Relaxed structures: Rh2CoAl4

In Rh2CoAl4, one Rh atom in 8 (site 1 of 2) was replaced by Ni, Ag or Ir. All runs used one cell of 28 atoms, in which the atoms and the lattice relaxed.

Rh2CoAl4 (P4/mmm), relaxed in LDA (our DFT code):
{"group": "P4/mmm", "cell": {"a": 4.107, "c": 5.663}, "sites": [["Al", "4i", 0, 0.5, 0.2529], ["Co", "1a", 0, 0, 0], ["Rh", "1b", 0, 0, 0.5], ["Rh", "1c", 0.5, 0.5, 0]]}

Rh2CoAl4 (P4/mmm), relaxed in HISS (our DFT code):
{"group": "P4/mmm", "cell": {"a": 4.114, "c": 5.705}, "sites": [["Al", "4i", 0, 0.5, 0.254], ["Co", "1a", 0, 0, 0], ["Rh", "1b", 0, 0, 0.5], ["Rh", "1c", 0.5, 0.5, 0]]}

Ni substituting for Rh (site 1 of 2) in Rh2CoAl4 (P4/mmm), 1 in 8, spin-polarized, relaxed in r2SCAN (our DFT code):
{"group": "I4/mmm", "cell": {"a": 8.274, "c": 11.482}, "sites": [["Al", "16n", 0, 0.2474, 0.122], ["Al", "16n", 0, 0.25, 0.3754], ["Co", "4d", 0, 0.5, 0.25], ["Co", "4e", 0, 0, 0.2469], ["Ni", "2a", 0, 0, 0], ["Rh", "2b", 0, 0, 0.5], ["Rh", "4c", 0, 0.5, 0], ["Rh", "8f", 0.25, 0.25, 0.25]]}

Ni substituting for Rh (site 1 of 2) in Rh2CoAl4 (P4/mmm), 1 in 8, spin-polarized, relaxed in PBEsol (VASP):
{"group": "I4/mmm", "cell": {"a": 8.246, "c": 11.425}, "sites": [["Al", "16n", 0, 0.2468, 0.1209], ["Al", "16n", 0, 0.2501, 0.3762], ["Co", "4d", 0, 0.5, 0.25], ["Co", "4e", 0, 0, 0.2477], ["Ni", "2a", 0, 0, 0], ["Rh", "2b", 0, 0, 0.5], ["Rh", "4c", 0, 0.5, 0], ["Rh", "8f", 0.25, 0.25, 0.25]]}

Ni substituting for Rh (site 1 of 2) in Rh2CoAl4 (P4/mmm), 1 in 8, spin-polarized, relaxed in LDA (our DFT code):
{"group": "I4/mmm", "cell": {"a": 8.173, "c": 11.315}, "sites": [["Al", "16n", 0, 0.2464, 0.1208], ["Al", "16n", 0, 0.2501, 0.3761], ["Co", "4d", 0, 0.5, 0.25], ["Co", "4e", 0, 0, 0.2474], ["Ni", "2a", 0, 0, 0], ["Rh", "2b", 0, 0, 0.5], ["Rh", "4c", 0, 0.5, 0], ["Rh", "8f", 0.25, 0.25, 0.25]]}

Ni substituting for Rh (site 1 of 2) in Rh2CoAl4 (P4/mmm), 1 in 8, spin-polarized, relaxed in HISS (our DFT code):
{"group": "I4/mmm", "cell": {"a": 8.262, "c": 11.529}, "sites": [["Al", "16n", 0, 0.2486, 0.1232], ["Al", "16n", 0, 0.2501, 0.3747], ["Co", "4d", 0, 0.5, 0.25], ["Co", "4e", 0, 0, 0.2458], ["Ni", "2a", 0, 0, 0], ["Rh", "2b", 0, 0, 0.5], ["Rh", "4c", 0, 0.5, 0], ["Rh", "8f", 0.25, 0.25, 0.25]]}

Ni substituting for Rh (site 1 of 2) in Rh2CoAl4 (P4/mmm), 1 in 8, spin-polarized, relaxed in HSE06 (our DFT code):
{"group": "I4/mmm", "cell": {"a": 8.278, "c": 11.536}, "sites": [["Al", "16n", 0, 0.2485, 0.1229], ["Al", "16n", 0, 0.2501, 0.375], ["Co", "4d", 0, 0.5, 0.25], ["Co", "4e", 0, 0, 0.2459], ["Ni", "2a", 0, 0, 0], ["Rh", "2b", 0, 0, 0.5], ["Rh", "4c", 0, 0.5, 0], ["Rh", "8f", 0.25, 0.25, 0.25]]}

Ag substituting for Rh (site 1 of 2) in Rh2CoAl4 (P4/mmm), 1 in 8, relaxed in r2SCAN (our DFT code):
{"group": "I4/mmm", "cell": {"a": 8.288, "c": 11.638}, "sites": [["Ag", "2a", 0, 0, 0], ["Al", "16n", 0, 0.2487, 0.3771], ["Al", "16n", 0, 0.256, 0.1268], ["Co", "4d", 0, 0.5, 0.25], ["Co", "4e", 0, 0, 0.2498], ["Rh", "2b", 0, 0, 0.5], ["Rh", "4c", 0, 0.5, 0], ["Rh", "8f", 0.25, 0.25, 0.25]]}

Ag substituting for Rh (site 1 of 2) in Rh2CoAl4 (P4/mmm), 1 in 8, relaxed in PBEsol (VASP):
{"group": "I4/mmm", "cell": {"a": 8.271, "c": 11.625}, "sites": [["Ag", "2a", 0, 0, 0], ["Al", "16n", 0, 0.2488, 0.3772], ["Al", "16n", 0, 0.2559, 0.1267], ["Co", "4d", 0, 0.5, 0.25], ["Co", "4e", 0, 0, 0.2493], ["Rh", "2b", 0, 0, 0.5], ["Rh", "4c", 0, 0.5, 0], ["Rh", "8f", 0.25, 0.25, 0.25]]}

Ag substituting for Rh (site 1 of 2) in Rh2CoAl4 (P4/mmm), 1 in 8, relaxed in LDA (our DFT code):
{"group": "I4/mmm", "cell": {"a": 8.198, "c": 11.528}, "sites": [["Ag", "2a", 0, 0, 0], ["Al", "16n", 0, 0.2488, 0.377], ["Al", "16n", 0, 0.2558, 0.1268], ["Co", "4d", 0, 0.5, 0.25], ["Co", "4e", 0, 0, 0.2493], ["Rh", "2b", 0, 0, 0.5], ["Rh", "4c", 0, 0.5, 0], ["Rh", "8f", 0.25, 0.25, 0.25]]}

Ag substituting for Rh (site 1 of 2) in Rh2CoAl4 (P4/mmm), 1 in 8, relaxed in HISS (our DFT code):
{"group": "I4/mmm", "cell": {"a": 8.173, "c": 11.772}, "sites": [["Ag", "2b", 0, 0, 0.5], ["Al", "16n", 0, 0.2485, 0.1223], ["Al", "16n", 0, 0.2543, 0.3727], ["Co", "4d", 0, 0.5, 0.25], ["Co", "4e", 0, 0, 0.2441], ["Rh", "2a", 0, 0, 0], ["Rh", "4c", 0, 0.5, 0], ["Rh", "8f", 0.25, 0.25, 0.25]]}

Ag substituting for Rh (site 1 of 2) in Rh2CoAl4 (P4/mmm), 1 in 8, relaxed in HSE06 (our DFT code):
{"group": "I4/mmm", "cell": {"a": 8.19, "c": 11.832}, "sites": [["Ag", "2b", 0, 0, 0.5], ["Al", "16n", 0, 0.2488, 0.122], ["Al", "16n", 0, 0.2544, 0.373], ["Co", "4d", 0, 0.5, 0.25], ["Co", "4e", 0, 0, 0.2439], ["Rh", "2a", 0, 0, 0], ["Rh", "4c", 0, 0.5, 0], ["Rh", "8f", 0.25, 0.25, 0.25]]}

Ir substituting for Rh (site 1 of 2) in Rh2CoAl4 (P4/mmm), 1 in 8, relaxed in r2SCAN (our DFT code):
{"group": "I4/mmm", "cell": {"a": 8.306, "c": 11.437}, "sites": [["Al", "16n", 0, 0.25, 0.3765], ["Al", "16n", 0, 0.2502, 0.1235], ["Co", "4d", 0, 0.5, 0.25], ["Co", "4e", 0, 0, 0.2509], ["Ir", "2a", 0, 0, 0], ["Rh", "2b", 0, 0, 0.5], ["Rh", "4c", 0, 0.5, 0], ["Rh", "8f", 0.25, 0.25, 0.25]]}

Ir substituting for Rh (site 1 of 2) in Rh2CoAl4 (P4/mmm), 1 in 8, relaxed in PBEsol (VASP):
{"group": "I4/mmm", "cell": {"a": 8.296, "c": 11.417}, "sites": [["Al", "16n", 0, 0.25, 0.3766], ["Al", "16n", 0, 0.2504, 0.1235], ["Co", "4d", 0, 0.5, 0.25], ["Co", "4e", 0, 0, 0.2511], ["Ir", "2a", 0, 0, 0], ["Rh", "2b", 0, 0, 0.5], ["Rh", "4c", 0, 0.5, 0], ["Rh", "8f", 0.25, 0.25, 0.25]]}

Ir substituting for Rh (site 1 of 2) in Rh2CoAl4 (P4/mmm), 1 in 8, relaxed in LDA (our DFT code):
{"group": "I4/mmm", "cell": {"a": 8.224, "c": 11.325}, "sites": [["Al", "16n", 0, 0.25, 0.3764], ["Al", "16n", 0, 0.2505, 0.1238], ["Co", "4d", 0, 0.5, 0.25], ["Co", "4e", 0, 0, 0.251], ["Ir", "2a", 0, 0, 0], ["Rh", "2b", 0, 0, 0.5], ["Rh", "4c", 0, 0.5, 0], ["Rh", "8f", 0.25, 0.25, 0.25]]}

Ir substituting for Rh (site 1 of 2) in Rh2CoAl4 (P4/mmm), 1 in 8, relaxed in HISS (our DFT code):
{"group": "I4/mmm", "cell": {"a": 8.241, "c": 11.404}, "sites": [["Al", "16n", 0, 0.2499, 0.3768], ["Al", "16n", 0, 0.2501, 0.123], ["Co", "4d", 0, 0.5, 0.25], ["Co", "4e", 0, 0, 0.2504], ["Ir", "2a", 0, 0, 0], ["Rh", "2b", 0, 0, 0.5], ["Rh", "4c", 0, 0.5, 0], ["Rh", "8f", 0.25, 0.25, 0.25]]}

Ir substituting for Rh (site 1 of 2) in Rh2CoAl4 (P4/mmm), 1 in 8, relaxed in HSE06 (our DFT code):
{"group": "I4/mmm", "cell": {"a": 8.279, "c": 11.419}, "sites": [["Al", "16n", 0, 0.2499, 0.3769], ["Al", "16n", 0, 0.2502, 0.123], ["Co", "4d", 0, 0.5, 0.25], ["Co", "4e", 0, 0, 0.2505], ["Ir", "2a", 0, 0, 0], ["Rh", "2b", 0, 0, 0.5], ["Rh", "4c", 0, 0.5, 0], ["Rh", "8f", 0.25, 0.25, 0.25]]}
